Ir5Co9 (P3m1)

The starting structure is that of Co (P6_3/mmc), with 5/14 of the Co replaced by Ir in one ordered arrangement.

Method
Our DFT code relaxed the cell in PBEsol, with our DFT code's soft PAW datasets, plane waves to 420 eV, Gaussian smearing of 0.1 eV. That geometry also served for r2SCAN (VASP). A copy was also relaxed with the machine-learned potential PET-OMat-S and the hybrid HSE06 (our DFT code).

Computing times, on virtual CPUs of a shared AMD EPYC server
Method | k-points | One run
PBEsol (our DFT code) | 13×13×1 | 2.1 min on 1 CPU
r2SCAN (VASP) | 13×13×1 | not given
OFR2 (VASP) | 13×13×1 | not given
HSE06 (our DFT code) | 12×12×1 | 4.5 min on 16 CPUs
PET-OMat-S | n/a | under 1 s on 1 CPU
One run is the wall time to compute the 14-atom cell from scratch, at fixed geometry with those k-points, plus any analysis of its bands, orbitals and charges, which differs between methods.

HSE06 tends to make a metal's bands too wide and its moments too large, so a GGA is often nearer to measurement. The density of states is a broadened average over interpolated bands, and can be 20% or more from the value at the Fermi level itself. The spins were started parallel, and another order may lie lower. The k-mesh alone can make changes of about 3% in the density of states, so its trend here is hardly resolved.

Structure
The crystal is trigonal (P3m1). Its primitive cell in fractional coordinates:
a, b, c = 2.615, 2.615, 28.363 Å; α, β, γ = 90°, 90°, 120°
Co 0.6667 0.3333 0.036
Co 0.6667 0.3333 0.1817
Co 0.6667 0.3333 0.328
Co 0 0 0.3951
Co 0.6667 0.3333 0.4629
Co 0 0 0.53
Co 0 0 0.676
Co 0 0 0.8224
Co 0.6667 0.3333 0.8893
Ir 0 0 0.1088
Ir 0 0 0.2545
Ir 0.6667 0.3333 0.6034
Ir 0.6667 0.3333 0.7488
Ir 0 0 0.963

Properties
Property | Method and value
Formation energy (eV/atom) | PBEsol gives 0.067, PET-OMat-S gives 0.040
Bulk modulus (GPa) | PET-OMat-S gives 196
Density of states within 0.4 eV of E_F (states/eV per atom) | PBEsol gives 1.22, r2SCAN gives 0.88, HSE06 gives 0.36

Stability
At 0 K, PBEsol finds no imaginary vibration at the zone centre. In PBEsol it is unstable against its elements.